Tetragonal TaPtAl from first principles

The starting structure is a calculated one from the Alexandria database (agm003160017).

Method
We optimised the atoms and lattice with plane-wave r2SCAN in our DFT code, keeping the symmetry. For comparison we relaxed it with the hybrid HSE06 (our DFT code).

Computing times, on virtual CPUs of a shared Intel Xeon server
Method | k-points | One run
r2SCAN (our DFT code) | 12×12×12 | 67 s on 1 CPU
r2SCAN+D3(BJ) (our DFT code) | 12×12×12 | 32 s on 1 CPU
HSE03 (our DFT code) | 10×10×10 | 60 s on 4 CPUs
HSE06 (our DFT code) | 10×10×10 | 58 s on 4 CPUs
RPA@r2SCAN (VASP) | n/a | not given
One run is the wall time to compute the 3-atom cell from scratch, at fixed geometry with those k-points, plus any analysis of its bands, orbitals and charges, which differs between methods. The RPA's time for a cell covers about twenty starts of its program, on the primitive cell and several k-meshes, which count as one run.

The plasma energy is the unscreened one, from the bands' slopes on the Fermi surface, which was sampled on a fine grid of its own, and not on the k-mesh. It is not the plasmon's energy, which is shifted by transitions between bands. Among metals that have been measured, Drude fits to optical data mostly come within 10% of such values for simple and noble metals. They are up to about 40% lower for transition metals and their compounds, and lower still for strongly correlated ones. The mean over directions is a root mean square. Spin-orbit coupling can matter with Pt and Ta: in tests on metals with 5d elements, it lowered the plasma energy by 5% typically and 17% at most. The resistivity is only the part that phonons cause in a perfect, ordered crystal, by the Boltzmann equation with harmonic phonons and no thermal expansion. In tests, half of 74 compounds measured 1.1 to 2 times r2SCAN's value, or 1.2 to 2.1 times PBEsol's, in part from their defects. A quarter measured more, carbides often several times as much, and a few about a third less than was computed. Spin-orbit coupling is left out, and can matter with Pt or Ta: in tests with Ta, W, Re, Ir and Pt, leaving it out put the resistivity 4 to 36% low. The mean over directions is the inverse of the mean conductivity, and is near a polycrystal's value. HSE06 tends to make a metal's bands too wide and its moments too large, so a GGA is often nearer to measurement.

Properties
Method | Formation energy (eV/atom) | Volume per atom (Å³) | Resistivity from phonons at 300 K (mean over directions), in μΩ cm | Drude plasma energy (mean over directions), in eV
r2SCAN | −0.729 | 15.50 | 17.1 | 3.68
HSE06 | −0.807 | 15.44 | n/a | n/a

It has no band gap in r2SCAN, and the states at the Fermi level are mainly Pt d and Ta d. It has none in HSE03 or HSE06 either. The force field EAM has no result, as it relaxes the crystal to another structure.

Stability
At 0 K, r2SCAN finds no imaginary vibration in a supercell of 375 atoms. The RPA's numerical error is about 5 meV per atom in a crystal with a clear gap and 15 in one without, or at times three times that, so it doesn't resolve smaller differences. In RPA@r2SCAN (VASP), at the r2SCAN geometry, this crystal's formation energy from the elements is −0.702 eV/atom.

Structure
The crystal is tetragonal (I4mm). Its primitive cell in extended XYZ format, in Å:
3
Lattice="0 -2.8886 0 -2.8886 0 0 1.4443 -1.4443 -5.5722" pbc="T T T"
Al 0 -2.889 -3.661
Ta 0 -2.889 -0.005
Pt -1.444 -1.444 -2.035